Trigonal Pb2SnSSe2 from first principles

The starting structure is that of PbSe (Fm-3m), with 1/3 of the Se replaced by S and 1/3 of the Pb replaced by Sn in one ordered arrangement.

We optimised the atoms and lattice with plane-wave PBE in Quantum ESPRESSO, keeping the symmetry. We then ran the hybrid HSE06 (VASP) and LAK (VASP) on the result. For comparison we relaxed it with the machine-learned potential PET-MAD-S 1.6.

Computing times, on virtual CPUs of a shared server
Method | k-points | One run
PBE (Quantum ESPRESSO) | 7×7×2 | 3.7 min on 4 CPUs
LAK (VASP) | 7×7×2 | not given
HSE06 (VASP) | 4×4×1 | not given
PET-MAD-S 1.6 | n/a | under 1 s on 1 CPU
One run is the wall time to compute the 6-atom cell from scratch, at fixed geometry with those k-points, plus any analysis of its bands, orbitals and charges, which differs between methods.

Spin-orbit coupling is left out of the properties listed below, though the crystal holds Pb. The formation energy's elemental references include the S8 molecule.

Band gap (eV): PBE gives 0.19, HSE06 gives 0.57, LAK gives 0.69
Formation energy (eV/atom): PBE gives −0.513, PET-MAD-S 1.6 gives −0.594
Volume per atom (Å³): PBE gives 28.31, PET-MAD-S 1.6 gives 27.96
Harmonic-mean electron mass (m_e): LAK gives 0.179
Highest TO phonon at Γ (cm⁻¹): PET-MAD-S 1.6 gives 189

The PBE gap is so narrow that the bands may be crossed or inverted.

The polar vibrations of monochalcogenides of Ge, Sn or Pb are sensitive to the pseudopotential, the basis and, with a narrow gap or none, the k-mesh. Under one functional, two programs can differ on them by tens of cm⁻¹, and even on whether the cell is stable, so a difference between methods needn't come from the functional. At 0 K, PBE in the program GPAW finds it unstable against strain.

The crystal is trigonal (P3m1). Its primitive cell in POSCAR format:
Pb2SnSSe2
1.0
4.3034 0 0
-2.1517 3.7269 0
0 0 10.589
S Se Sn Pb
1 2 1 2
Direct
0.3333 0.6667 0.1654
0 0 0.4999
0.6667 0.3333 0.8484
0 0 0.0045
0.6667 0.3333 0.3172
0.3333 0.6667 0.6646

Sn has 3 S at 3.01 and 3 Se at 2.98 Å.